Relaxed structures: MgAg5Cd4

The amount of Pd in MgAg5Cd4 was varied, by putting it in place of one Ag atom (site 2 of 3) in cells of 20 and 10 atoms. In each cell the atoms and the lattice relaxed.

Pd substituting for Ag (site 2 of 3) in MgAg5Cd4 (P4/mmm), 10% Pd, relaxed in PBEsol (VASP):
20
Lattice="-3.307 3.307 0 -3.307 -3.307 0 3.307 0 16.3406" pbc="T T T"
Mg -1.653 -1.653 0.032
Mg -1.653 1.653 0.032
Ag -3.307 0 1.601
Ag 0 0 1.624
Cd -1.653 -1.653 3.284
Cd -1.653 1.653 3.284
Ag -3.307 0 4.878
Pd 0 0 4.88
Cd -1.653 -1.653 6.461
Cd -1.653 1.653 6.461
Ag -3.307 0 8.132
Ag 0 0 8.108
Cd -1.653 -1.653 9.785
Cd -1.653 1.653 9.785
Ag 0 0 11.445
Ag -3.307 0 11.452
Cd -1.653 -1.653 13.119
Cd -1.653 1.653 13.119
Ag -3.307 0 14.797
Ag 0 0 14.788

Pd substituting for Ag (site 2 of 3) in MgAg5Cd4 (P4/mmm), 20% Pd, relaxed in PBEsol (VASP):
10
Lattice="3.2844 0 0 0 3.2844 0 0 0 16.4221" pbc="T T T"
Mg 1.642 1.642 0.068
Ag 0 0 1.668
Cd 1.642 1.642 3.348
Pd 0 0 4.899
Cd 1.642 1.642 6.438
Ag 0 0 8.11
Cd 1.642 1.642 9.799
Ag 0 0 11.492
Cd 1.642 1.642 13.188
Ag 0 0 14.889

Pd substituting for Ag (site 2 of 3) in MgAg5Cd4 (P4/mmm), 20% Pd, relaxed in r2SCAN (VASP):
10
Lattice="3.3151 0 0 0 3.3151 0 0 0 16.6096" pbc="T T T"
Mg 1.658 1.658 0.073
Ag 0 0 1.677
Cd 1.658 1.658 3.386
Pd 0 0 4.948
Cd 1.658 1.658 6.496
Ag 0 0 8.196
Cd 1.658 1.658 9.91
Ag 0 0 11.629
Cd 1.658 1.658 13.351
Ag 0 0 15.076
